Relaxed structures: PdBr2

Superlattices of PdBr2 and PdCl2 were built with (0001) interfaces. Each has n planes of Br and then n of Cl, and n was varied. Each stands free: its atoms and lattice relaxed, so the two kinds of layer share one in-plane lattice. The two pure crystals are given unstrained, in the same structure.

PdBr2 (R-3m), relaxed in rev-vdW-DF2 (Quantum ESPRESSO):
{"group": "R-3m", "cell": {"a": 3.817, "c": 17.072}, "sites": [["Br", "6c", 0, 0, 0.247], ["Pd", "3a", 0, 0, 0]]}

PdBr2 (R-3m), relaxed in LDA (GPAW):
{"group": "R-3m", "cell": {"a": 3.74, "c": 16.53}, "sites": [["Br", "6c", 0, 0, 0.2468], ["Pd", "3a", 0, 0, 0]]}

PdBr2 (R-3m), relaxed in r2SCAN+rVV10 (VASP):
{"group": "R-3m", "cell": {"a": 3.781, "c": 17.205}, "sites": [["Br", "6c", 0, 0, 0.2474], ["Pd", "3a", 0, 0, 0]]}

PdBr2 (R-3m), relaxed in vdW-DF-cx (SIESTA):
{"group": "R-3m", "cell": {"a": 3.762, "c": 17.078}, "sites": [["Br", "6c", 0, 0, 0.2454], ["Pd", "3a", 0, 0, 0]]}

PdBrCl (R3m), 1 + 1 superlattice, unstable to distortion according to a learned potential, relaxed in LDA (GPAW):
{"group": "R3m", "cell": {"a": 3.656, "c": 16.091}, "sites": [["Br", "3a", 0, 0, 0.7545], ["Cl", "3a", 0, 0, 0.2491], ["Pd", "3a", 0, 0, 0.9965]]}

PdBrCl (R3m), 1 + 1 superlattice, unstable to distortion according to a learned potential, relaxed in r2SCAN+rVV10 (VASP):
{"group": "R3m", "cell": {"a": 3.693, "c": 16.785}, "sites": [["Br", "3a", 0, 0, 0.2461], ["Cl", "3a", 0, 0, 0.7507], ["Pd", "3a", 0, 0, 0.0032]]}

PdBrCl (R3m), 1 + 1 superlattice, unstable to distortion according to a learned potential, relaxed in vdW-DF-cx (SIESTA):
{"group": "R3m", "cell": {"a": 3.677, "c": 16.662}, "sites": [["Br", "3a", 0, 0, 0.2442], ["Cl", "3a", 0, 0, 0.7525], ["Pd", "3a", 0, 0, 0.0033]]}

PdBrCl (R-3m), 2 + 2 superlattice, unstable to distortion according to a learned potential, relaxed in vdW-DF-cx (SIESTA):
{"group": "R-3m", "cell": {"a": 3.687, "c": 33.179}, "sites": [["Br", "6c", 0, 0, 0.3797], ["Cl", "6c", 0, 0, 0.1256], ["Pd", "3a", 0, 0, 0], ["Pd", "3b", 0, 0, 0.5]]}

PdBrCl (P3m1), 3 + 3 superlattice, unstable to distortion according to a learned potential, relaxed in rev-vdW-DF2 (Quantum ESPRESSO):
{"group": "P3m1", "cell": {"a": 3.76, "c": 16.534}, "sites": [["Br", "1a", 0, 0, 0.7478], ["Br", "1b", "1/3", "2/3", 0.9117], ["Br", "1c", "2/3", "1/3", 0.0939], ["Cl", "1a", 0, 0, 0.2572], ["Cl", "1b", "1/3", "2/3", 0.4147], ["Cl", "1c", "2/3", "1/3", 0.5778], ["Pd", "1a", 0, 0, 0.0034], ["Pd", "1b", "1/3", "2/3", 0.6562], ["Pd", "1c", "2/3", "1/3", 0.3372]]}

PdBrCl (P3m1), 3 + 3 superlattice, unstable to distortion according to a learned potential, relaxed in vdW-DF-cx (SIESTA):
{"group": "P3m1", "cell": {"a": 3.69, "c": 16.585}, "sites": [["Br", "1a", 0, 0, 0.7485], ["Br", "1b", "1/3", "2/3", 0.9106], ["Br", "1c", "2/3", "1/3", 0.0966], ["Cl", "1a", 0, 0, 0.2552], ["Cl", "1b", "1/3", "2/3", 0.4182], ["Cl", "1c", "2/3", "1/3", 0.5742], ["Pd", "1a", 0, 0, 0.004], ["Pd", "1b", "1/3", "2/3", 0.6553], ["Pd", "1c", "2/3", "1/3", 0.3374]]}

PdBrCl (R-3m), 4 + 4 superlattice, unstable to distortion according to a learned potential, relaxed in rev-vdW-DF2 (Quantum ESPRESSO):
{"group": "R-3m", "cell": {"a": 3.758, "c": 66.127}, "sites": [["Br", "6c", 0, 0, 0.1876], ["Br", "6c", 0, 0, 0.4335], ["Cl", "6c", 0, 0, 0.0596], ["Cl", "6c", 0, 0, 0.3133], ["Pd", "6c", 0, 0, 0.1228], ["Pd", "6c", 0, 0, 0.3729]]}

PdBrCl (R-3m), 4 + 4 superlattice, unstable to distortion according to a learned potential, relaxed in vdW-DF-cx (SIESTA):
{"group": "R-3m", "cell": {"a": 3.689, "c": 66.334}, "sites": [["Br", "6c", 0, 0, 0.0671], ["Br", "6c", 0, 0, 0.3128], ["Cl", "6c", 0, 0, 0.1859], ["Cl", "6c", 0, 0, 0.44], ["Pd", "6c", 0, 0, 0.1272], ["Pd", "6c", 0, 0, 0.3772]]}

PdCl2 (R-3m), unstable to distortion according to a learned potential, relaxed in rev-vdW-DF2 (Quantum ESPRESSO):
{"group": "R-3m", "cell": {"a": 3.66, "c": 16.123}, "sites": [["Cl", "6c", 0, 0, 0.248], ["Pd", "3a", 0, 0, 0]]}

PdCl2 (R-3m), unstable to distortion according to a learned potential, relaxed in LDA (GPAW):
{"group": "R-3m", "cell": {"a": 3.572, "c": 15.584}, "sites": [["Cl", "6c", 0, 0, 0.2475], ["Pd", "3a", 0, 0, 0]]}

PdCl2 (R-3m), unstable to distortion according to a learned potential, relaxed in vdW-DF-cx (SIESTA):
{"group": "R-3m", "cell": {"a": 3.592, "c": 16.182}, "sites": [["Cl", "6c", 0, 0, 0.2459], ["Pd", "3a", 0, 0, 0]]}
